Computed properties of Fe3CoNi (R3m)

The starting structure is that of Fe (Fm-3m), with 1/5 of the Fe replaced by Ni and 1/5 of the Fe replaced by Co in one ordered arrangement.

We optimised the atoms and lattice with plane-wave PBEsol in VASP, keeping the symmetry. We then ran revTPSS (VASP) on the result. For comparison we relaxed it with the machine-learned potential MACE-MPA-0.

Computing times, on virtual CPUs of a shared Intel Xeon server
Method | k-points | One run
PBEsol (VASP) | 18×18×18 | 3.1 min on 16 CPUs
revTPSS (VASP) | 18×18×18 | 50 min on 16 CPUs
MACE-MPA-0 | n/a | under 1 s on 1 CPU
One run is the wall time to compute the 5-atom cell from scratch, at fixed geometry with those k-points, plus any analysis of its bands, orbitals and charges, which differs between methods.

A machine-learned potential finds that this structure, once disturbed, distorts and gains at least 53 meV per atom. The density of states is a broadened average over interpolated bands, and can be 20% or more from the value at the Fermi level itself. Bulk Fe3CoNi was computed with parallel spins. At its relaxed geometry under PBEsol, one antiparallel start ends about 40 meV per magnetic atom higher, and no other order was tried. The k-mesh alone can make changes of about 3% in the density of states, so its trend here is hardly resolved.

The crystal is trigonal (R3m). Its primitive cell in extended XYZ format, in Å:
5
Lattice="-2.4568 0 0 1.2284 -2.1277 0 1.2284 0.7092 10.1716" pbc="T T T"
Fe 0 -1.418 10.162
Fe 0 0 6.14
Fe 0 -1.418 4.058
Co 1.228 -0.709 8.126
Ni -1.228 -0.709 2.028

Property | PBEsol | MACE-MPA-0 | revTPSS
Formation energy (eV/atom) | 0.074 | 0.065 | n/a
Spin moment per atom (μB) | 1.65 | n/a | 1.96
Volume per atom (Å³) | 10.63 | 11.73 | n/a
Density of states at E_F (states/eV per atom) | 1.44 | n/a | 1.08

It has no band gap in PBEsol, and the states at the Fermi level are mainly Fe d. In Quantum ESPRESSO, PBEsol gives a spin moment per atom of 1.32 μB and a density of states at E_F of 1.61 states/eV per atom.

At 0 K, MACE-MPA-0 finds almost no stiffness against one strain. In PBEsol it is unstable against its elements.